Computed properties of Cs3RbH4 (Pm-3m)

This crystal was modelled from CsH (Fm-3m) by replacing 25% of the Cs by Rb in an ordered pattern.

How was it computed?
The geometry is from PBEsol (VASP, 520 eV cutoff) under symmetry constraints. Single-point runs followed with the hybrid PBE0 (PySCF) and PBE (Quantum ESPRESSO). Values from the machine-learned potential SevenNet-0+D3(BJ) follow a separate relaxation.

What does the calculation predict?
Band gap (eV): PBEsol gives 1.58, PBE0 gives 3.03, PBE gives 1.79
Formation energy (eV/atom): PBEsol gives −0.189, SevenNet-0+D3(BJ) gives −0.261
Volume per atom (Å³): PBEsol gives 29.74, SevenNet-0+D3(BJ) gives 30.23
Mean static permittivity: PBEsol gives 11.2
Bulk modulus (GPa): PBEsol gives 11, SevenNet-0+D3(BJ) gives 16
Harmonic-mean electron mass (m_e): PBEsol gives 0.471, PBE gives 0.488
Harmonic-mean hole mass (m_e): PBEsol gives 0.58, PBE gives 0.64

In PBEsol the gap is direct in this ordered cell; the valence edge is mainly H s and Cs p; the conduction edge is mainly Cs d and Rb s.

What is known of its stability?
At 0 K, PBEsol finds no imaginary vibration at the zone centre. Its PBEsol energy of mixing from CsH and RbH in the Fm-3m structure is +8 meV/atom.

Where are the atoms?
The crystal is cubic (Pm-3m). Its primitive cell in extended XYZ format, in Å:
8
Lattice="0 -6.1963 0 0 0 6.1963 -6.1963 0 0" pbc="T T T"
H -3.098 -3.098 3.098
H 0 -3.098 0
H 0 0 3.098
H -3.098 0 0
Rb 0 0 0
Cs -3.098 0 3.098
Cs -3.098 -3.098 0
Cs 0 -3.098 3.098

Cs has 6 H at 3.10 Å; Rb has 6 H at 3.10 Å.

Computing times, on virtual CPUs of a shared server
Method | k-points | One run
PBEsol (VASP) | 4×4×4 | not given
PBE (Quantum ESPRESSO) | 4×4×4 | 1.8 min on 1 CPU
PBE0 (PySCF) | 2×2×2 | not given
SevenNet-0+D3(BJ) | n/a | under 1 s on 1 CPU
One run is the wall time to compute the 8-atom cell from scratch, at fixed geometry with those k-points, plus any analysis of its bands, orbitals and charges, which differs between methods.